Sc3Cu4 (I4/mmm)

The starting structure is a calculated one from the Alexandria database (agm003257916).

We optimised the atoms and lattice with plane-wave r2SCAN in our DFT code, keeping the symmetry. For comparison we relaxed it with the hybrid HSE06 (our DFT code), PBEsol (our DFT code) and the machine-learned potential SevenNet-0.

Computing times, on virtual CPUs of a shared AMD EPYC server
Method | k-points | One run
r2SCAN (our DFT code) | 12×12×12 | 2.4 min on 2 CPUs
r2SCAN (VASP) | 12×12×12 | not given
PBEsol (our DFT code) | 12×12×12 | 2.5 min on 1 CPU
r2SCAN+rVV10 (our DFT code) | 12×12×12 | 76 s on 2 CPUs
HISS (our DFT code) | 10×10×10 | 74 s on 16 CPUs
HSE06 (our DFT code) | 10×10×10 | 78 s on 16 CPUs
SevenNet-0 | n/a | under 1 s on 1 CPU
One run is the wall time to compute the 7-atom cell from scratch, at fixed geometry with those k-points, plus any analysis of its bands, orbitals and charges, which differs between methods.

r2SCAN tends to overstate a metal's moments. HSE06 tends to make a metal's bands too wide and its moments too large, so a GGA is often nearer to measurement. The density of states is a broadened average over interpolated bands, and can be 20% or more from the value at the Fermi level itself. The spins were started parallel, and another order may lie lower.

Formation energy (eV/atom): r2SCAN gives −0.202, HSE06 gives −0.217, PBEsol gives −0.185, SevenNet-0 gives −0.231
Spin moment per atom (μB): r2SCAN gives 0.15, HSE06 gives 0.14, PBEsol gives 0.09
Volume per atom (Å³): r2SCAN gives 16.27, HSE06 gives 16.69, PBEsol gives 15.94, SevenNet-0 gives 16.54
Bulk modulus (GPa): PBEsol gives 92, SevenNet-0 gives 99
Density of states at E_F (states/eV per atom): r2SCAN gives 0.52, HSE06 gives 0.39, PBEsol gives 0.73
Shear modulus (GPa): PBEsol gives 40, SevenNet-0 gives 24
Debye temperature from elasticity (K): PBEsol gives 346, SevenNet-0 gives 276

It has no band gap in r2SCAN. It has none in HISS or HSE06 either.

At 0 K, PBEsol finds no imaginary vibration at the zone centre.

The crystal is tetragonal (I4/mmm). Its primitive cell in POSCAR format:
Sc3Cu4
1.0
0 -3.2918 0
-3.2918 0 0
1.6459 -1.6459 -10.5086
Sc Cu
3 4
Direct
0 0 0
0.3022 0.6978 0.3957
0.6978 0.3022 0.6043
0.1282 0.8718 0.7437
0.8718 0.1282 0.2563
0.4313 0.5687 0.1374
0.5687 0.4313 0.8626